Computed properties of Cs3RhF6 (R-3)

The starting structure is a calculated one, made by putting other elements into a structure from the Materials Project or the Crystallography Open Database and relaxing it with the learned potential PET-OMat.

Method
PBEsol: plane-wave DFT (Quantum ESPRESSO), gave the structure
HSE06: hybrid DFT (our DFT code), at the PBEsol geometry
PET-MAD-S 1.6: machine-learned potential, relaxed for itself

Computing times, on virtual CPUs of a shared AMD EPYC server
Method | k-points | One run
PBEsol (Quantum ESPRESSO) | 5×5×5 | not given
r2SCAN (our DFT code) | 5×5×5 | 30 s on 1 CPU
TASK (VASP) | 5×5×5 | not given
HSE06 (our DFT code) | 3×3×3 | 41 s on 1 CPU
HSE12 (our DFT code) | 3×3×3 | 48 s on 1 CPU
PET-MAD-S 1.6 | n/a | under 1 s on 1 CPU
PBEsol+DMFT (w2dynamics) | 6×6×6 | not given
One run is the wall time to compute the 10-atom cell from scratch, at fixed geometry with those k-points, plus any analysis of its bands, orbitals and charges, which differs between methods. DMFT's k-points and times are for primitive cells, which can have fewer atoms, and one run covers its bands and all the iterations of its loop.

Structure
The crystal is trigonal (R-3). Its primitive cell in fractional coordinates:
a, b, c = 6.515, 6.515, 6.515 Å; α, β, γ = 62.83°, 62.83°, 62.83°
F 0.3059 0.6433 0.7699
F 0.6941 0.3567 0.2301
F 0.7699 0.3059 0.6433
F 0.2301 0.6941 0.3567
F 0.6433 0.7699 0.3059
F 0.3567 0.2301 0.6941
Rh 0.5 0.5 0.5
Cs 0 0 0
Cs 0.2571 0.2571 0.2571
Cs 0.7429 0.7429 0.7429

Stability
At 0 K, PBEsol finds almost no stiffness against one strain.

Properties
Band gap (eV): PBEsol gives 2.13, HSE06 gives 4.71
Formation energy (eV/atom): PBEsol gives −2.369, PET-MAD-S 1.6 gives −2.623
Volume per atom (Å³): PBEsol gives 20.78, PET-MAD-S 1.6 gives 21.25
Mean static permittivity: PBEsol gives 7.5

In PBEsol the gap is nearly direct; the valence edge is mainly Rh d and F p; the conduction edge is mainly Rh d and F p. Local-orbital LDA in the program SIESTA disagrees on the volume per atom, giving 19.27 Å³. TASK in the program GPAW has no result, as it didn't converge within the allowed steps. The Bethe-Salpeter method HSE06+BSE in the program VASP has no result, as its attraction between an electron and a hole came out nearly as large as the gap, or larger. Dynamical mean-field theory (PBEsol+DMFT in w2dynamics; U = 4.5 eV and J = 0.67 eV on Rh d; a static U of 12 eV on F p) describes the paramagnet at 600 K. Such results depend on U and J. The paramagnet is an insulator, but the Monte Carlo doesn't settle the size of its gap. It has no large unscreened d moment.